Computed properties of In2MoWN6 (R3)

In2MoWN6 was derived from YWN3 (R3c) by replacing Y by Lu, then replacing 50% of the W by Mo in an ordered pattern, then replacing Lu by In.

We optimised the atoms and lattice with plane-wave r2SCAN in VASP, keeping the symmetry. We then ran the hybrid HSE06 (VASP) on the result. For comparison we relaxed it with PBEsol (VASP).

Computing times, on virtual CPUs of a shared Intel Xeon server
Method | k-points | One run
r2SCAN (VASP) | 6×6×6 | not given
PBEsol (VASP) | 6×6×6 | not given
r2SCAN+rVV10 (VASP) | 6×6×6 | not given
mBEEF (VASP) | 6×6×6 | not given
DD-r2SCANH (VASP) | 3×3×3 | not given
HSE06 (VASP) | 3×3×3 | not given
PBEsol+DMFT (w2dynamics) | 8×8×8 | 15 min on 8 CPUs
One run is the wall time to compute the 10-atom cell from scratch, at fixed geometry with those k-points, plus any analysis of its bands, orbitals and charges, which differs between methods. One run of DD-r2SCANH (VASP) leaves out the run for its permittivity. Semilocal runs correct the energies, forces and stresses of HSE06 (VASP) for a coarse k-mesh, and a single run's time leaves them out. DMFT's k-points and times are for primitive cells, which can have fewer atoms, and one run covers its bands and all the iterations of its loop.

Spin-orbit coupling is left out of the properties listed below, though the crystal holds W. Optical values are for the mean permittivity over polarisations, from direct transitions, broadened by 0.1 eV or more, and lack excitons, local fields and phonons. They have a k-mesh of their own (10×10×10), which can leave them a few per cent off. For HSE06 they come from the transitions of r2SCAN, all moved by the difference between the direct gaps, which can jump by a few tenths of an eV where that gap changes its k-point or its bands. The onset of absorption is not the band gap. In tests on known crystals, it was typically 23% too low in PBEsol and 8% too low in r2SCAN, but 9% too high with the hybrid HSE06. In tests on transparent crystals, the index at 589 nm was typically 11% too high in PBEsol and 6% too high in r2SCAN, and 3 or 4% off with the hybrid HSE06. The HSE06 k-mesh is coarse, which can put its gap about 0.05 eV off.

Property | r2SCAN | HSE06 | PBEsol
Band gap (eV) | 1.63 | 2.22 | 1.27
Formation energy (eV/atom) | −0.166 | n/a | −0.094
Volume per atom (Å³) | 12.25 | n/a | 12.04
Onset of strong absorption (10 per μm), in eV | 2.19 | 2.83 | 1.88
Reflectance at 589 nm (%) | 39.5 | 30.8 | 45.8
Refractive index at 589 nm | 4.37 | 3.49 | 4.92

In r2SCAN the gap is indirect; the valence edge is mainly N p. Dynamical mean-field theory (PBEsol+DMFT in w2dynamics; U = 3.7 eV and J = 0.53 eV on Mo d; a static U of 6 eV on N p) describes the paramagnet at 600 K. Such results depend on U and J, and a gap is typically 0.6 eV off. The paramagnet is an insulator, whose states are 2% Mo d just below the gap and 47% just above. It has a gap of about 1.7 eV and no large unscreened d moment.

At 0 K, PBEsol finds no imaginary vibration at the zone centre.

{"space_group": "R3 (No. 146, hexagonal axes)", "abc_angstrom": [5.384, 5.384, 14.64], "angles": [90, 90, 120], "sites": [["N", "9b", 0.0509, 0.3335, 0.2957], ["N", "9b", 0.3335, 0.2853, 0.1282], ["In", "3a", 0, 0, 0.0171], ["In", "3a", 0, 0, 0.5138], ["Mo", "3a", 0, 0, 0.2431], ["W", "3a", 0, 0, 0.7405]]}

In has 6 N at 2.19 to 2.38 Å; Mo has 6 N at 1.84 to 2.38 Å; W has 6 N at 1.86 to 2.34 Å.